Relaxed structures: PtIn5

Films of PtIn5 with (110) faces were cut to different thicknesses. Each has the bulk's composition, and bare surfaces. Indices refer to the conventional cell of the ordered crystal (Fmmm). On the tetragonal axes of the simpler crystal in which In and Pt aren't told apart, (110) is of the type {100}. The in-plane lattice was held at the bulk's, and all atoms relaxed.

PtIn5 (I4/mcm), relaxed in PBEsol:
{"group": "I4/mcm", "cell": {"a": 7.016, "c": 11.027}, "sites": [["In", "4c", 0, 0, 0], ["In", "16l", 0.1506, 0.3494, 0.142], ["Pt", "4a", 0, 0, 0.25]]}

The (110) surface of PtIn5 (I4/mcm), 3.5 Å film, relaxed in r2SCAN:
12
Lattice="7.1067 0.0003 0 -0.0005 10.989 0 0 0 15.1145" pbc="T T F"
In 4.126 1.15 6.561
In 4.125 4.345 6.558
In 6.538 6.645 6.558
In 6.538 9.84 6.561
Pt 1.779 0 7.558
In 1.778 2.747 7.557
Pt 1.778 5.495 7.556
In 1.778 8.242 7.557
In 6.539 1.151 8.556
In 6.538 4.345 8.554
In 4.125 6.644 8.554
In 4.125 9.839 8.556

The (110) surface of PtIn5 (I4/mcm), 3.5 Å film, relaxed in PBEsol:
12
Lattice="7.0168 0.0003 0 -0.0005 11.0265 0 0 0 15.1145" pbc="T T F"
In 4.083 1.166 6.576
In 4.083 4.348 6.574
In 6.445 6.68 6.576
In 6.444 9.861 6.577
Pt 1.756 0 7.558
In 1.756 2.757 7.557
Pt 1.756 5.513 7.557
In 1.756 8.27 7.557
In 6.446 1.166 8.54
In 6.445 4.348 8.538
In 4.084 6.68 8.537
In 4.083 9.86 8.539

The (110) surface of PtIn5 (I4/mcm), 7.0 Å film, relaxed in r2SCAN:
24
Lattice="7.1067 0.0003 0 -0.0005 10.989 0 0 0 18.6247" pbc="T T F"
In 4.21 1.03 6.57
In 4.209 4.466 6.569
In 6.454 6.522 6.566
In 6.455 9.963 6.566
In 1.683 2.747 7.029
In 1.873 8.242 7.026
Pt 1.779 0 7.741
Pt 1.778 5.495 7.741
In 6.522 1.296 8.729
In 6.522 4.199 8.728
In 4.143 6.792 8.728
In 4.143 9.692 8.727
In 2.971 1.298 9.897
In 2.971 4.198 9.897
In 0.592 6.791 9.897
In 0.591 9.694 9.896
Pt 5.335 0.001 10.884
Pt 5.335 5.495 10.884
In 5.241 2.748 11.599
In 5.43 8.242 11.596
In 0.659 1.027 12.059
In 0.659 4.468 12.058
In 2.904 6.524 12.055
In 2.904 9.96 12.055

The (110) surface of PtIn5 (I4/mcm), 7.0 Å film, relaxed in PBEsol:
24
Lattice="7.0168 0.0003 0 -0.0005 11.0265 0 0 0 18.6247" pbc="T T F"
In 4.176 1.059 6.63
In 4.176 4.456 6.629
In 6.356 6.572 6.629
In 6.357 9.97 6.628
In 1.654 2.757 7.032
In 1.862 8.27 7.033
Pt 1.758 0.001 7.75
Pt 1.758 5.514 7.75
In 6.455 1.317 8.756
In 6.454 4.198 8.755
In 4.078 6.83 8.755
In 4.078 9.711 8.755
In 2.946 1.316 9.87
In 2.946 4.198 9.869
In 0.569 6.829 9.87
In 0.568 9.711 9.869
Pt 5.266 0 10.874
Pt 5.266 5.514 10.874
In 5.162 2.757 11.592
In 5.37 8.27 11.592
In 0.667 1.057 11.996
In 0.667 4.455 11.996
In 2.848 6.571 11.996
In 2.847 9.968 11.995

The (110) surface of PtIn5 (I4/mcm), 10.5 Å film, relaxed in r2SCAN:
36
Lattice="7.1067 0.0003 0 -0.0005 10.989 0 0 0 22.135" pbc="T T F"
In 4.113 1.004 6.404
In 4.112 4.492 6.402
In 6.558 6.498 6.402
In 6.558 9.986 6.404
In 1.704 2.748 7.289
In 1.859 8.242 7.289
Pt 1.782 0.001 7.746
Pt 1.782 5.495 7.745
In 6.405 1.212 8.58
In 6.404 4.284 8.58
In 4.266 6.707 8.58
In 4.265 9.778 8.581
In 2.862 1.221 10.023
In 2.863 4.275 10.022
In 0.701 6.715 10.023
In 0.701 9.77 10.023
Pt 5.335 0.001 11.067
In 5.335 2.748 11.068
Pt 5.335 5.495 11.068
In 5.335 8.242 11.068
In 0.701 1.22 12.113
In 0.702 4.275 12.112
In 2.862 6.715 12.112
In 2.862 9.77 12.112
In 4.266 1.212 13.555
In 4.266 4.284 13.555
In 6.405 6.706 13.554
In 6.404 9.778 13.555
Pt 1.782 0.001 14.39
Pt 1.782 5.495 14.389
In 1.86 2.748 14.846
In 1.704 8.242 14.846
In 6.559 1.003 15.733
In 6.558 4.492 15.731
In 4.113 6.499 15.731
In 4.112 9.987 15.733

The (110) surface of PtIn5 (I4/mcm), 10.5 Å film, relaxed in PBEsol:
36
Lattice="7.0168 0.0003 0 -0.0005 11.0265 0 0 0 22.135" pbc="T T F"
In 4.079 1.043 6.498
In 4.078 4.473 6.495
In 6.457 6.555 6.495
In 6.456 9.984 6.499
In 1.672 2.757 7.309
In 1.847 8.27 7.308
Pt 1.759 0 7.768
Pt 1.759 5.514 7.768
In 6.341 1.222 8.63
In 6.34 4.294 8.629
In 4.195 6.734 8.63
In 4.194 9.806 8.63
In 2.823 1.237 10.026
In 2.823 4.277 10.025
In 0.696 6.75 10.025
In 0.696 9.79 10.026
Pt 5.268 0.001 11.066
In 5.268 2.757 11.068
Pt 5.268 5.514 11.069
In 5.268 8.271 11.068
In 0.696 1.237 12.11
In 0.696 4.277 12.109
In 2.823 6.751 12.109
In 2.823 9.791 12.11
In 4.196 1.221 13.506
In 4.195 4.293 13.505
In 6.342 6.735 13.505
In 6.34 9.807 13.505
Pt 1.76 0 14.367
Pt 1.76 5.514 14.367
In 1.847 2.757 14.826
In 1.672 8.271 14.827
In 6.458 1.041 15.64
In 6.457 4.472 15.637
In 4.079 6.557 15.636
In 4.078 9.986 15.64
